TiFeGe (P63/mmc)

This crystal was built from MnFeGe (P63/mmc) by replacing Mn by Ti.

Method
VASP relaxed the cell in r2SCAN, with PBE PAW potentials (Ti_sv, Fe, Ge_d), a 500 eV cutoff, Gaussian smearing of 0.1 eV. That geometry also served for MGGAC (VASP). A copy was also relaxed with PBEsol (VASP) and the machine-learned potential MACE-MPA-0.

Computing times, on virtual CPUs of a shared Intel Xeon server
Method | k-points | One run
r2SCAN (VASP) | 10×10×7 | not given
r2SCAN (GPAW) | 10×10×7 | 4.5 min on 2 CPUs
PBEsol (VASP) | 10×10×7 | not given
rSCAN (VASP) | 10×10×7 | not given
MGGAC (VASP) | 10×10×7 | not given
RPA@PBEsol (VASP) | n/a | not given
MACE-MPA-0 | n/a | under 1 s on 1 CPU
PBEsol+DMFT (w2dynamics) | 14×14×10 | not given
One run is the wall time to compute the 6-atom cell from scratch, at fixed geometry with those k-points, plus any analysis of its bands, orbitals and charges, which differs between methods. The RPA's time for a cell covers about twenty starts of its program, on the primitive cell and several k-meshes, which count as one run. DMFT's k-points and times are for primitive cells, which can have fewer atoms, and one run covers its bands and all the iterations of its loop.

A machine-learned potential finds that this structure, once disturbed, distorts and gains at least 57 meV per atom. The properties listed below are for a state with no moment on Fe. MGGAC is a meta-GGA whose exchange comes from a model hole and depends on the kinetic energy density alone. The density of states is a broadened average over interpolated bands, and can be 20% or more from the value at the Fermi level itself.

Structure
The crystal is hexagonal (P63/mmc). Its primitive cell in POSCAR format:
TiFeGe
1.0
4.146 0 0
-2.073 3.5905 0
0 0 5.3311
Ti Fe Ge
2 2 2
Direct
0 0 0
0 0 0.5
0.3333 0.6667 0.25
0.6667 0.3333 0.75
0.3333 0.6667 0.75
0.6667 0.3333 0.25

Properties
Formation energy (eV/atom): r2SCAN gives −0.266, PBEsol gives −0.506, MACE-MPA-0 gives −0.433
Volume per atom (Å³): r2SCAN gives 13.23, PBEsol gives 12.97, MACE-MPA-0 gives 13.74
Bulk modulus (GPa): MACE-MPA-0 gives 155
Density of states at E_F (states/eV per atom): r2SCAN gives 0.80, PBEsol gives 0.88, MGGAC gives 0.67

It has no band gap in r2SCAN, and the states at the Fermi level are mainly Fe d and Ti d. Dynamical mean-field theory (PBEsol+DMFT in w2dynamics; U = 6.6 eV and J = 0.82 eV on Fe d; U = 3.7 eV and J = 0.57 eV on Ti d) describes the paramagnet at 600 K. Such results depend on U and J. The paramagnet is a Fermi liquid. It has a mass enhancement of 1.5 and no large unscreened d moment.

Stability
At 0 K, MACE-MPA-0 finds it unstable, with imaginary vibration at the zone centre (down to 91i cm⁻¹). The RPA's numerical error is about 5 meV per atom in a crystal with a clear gap and 15 in one without (40 in a magnetic metal), or at times three times that, so it doesn't resolve smaller differences. Its formation energies count from magnetic elements whose own energies can be 0.1 to 0.2 eV per atom off. In RPA@PBEsol (VASP), at the r2SCAN geometry and so with some strain energy, this crystal's formation energy from the elements is −0.405 eV/atom.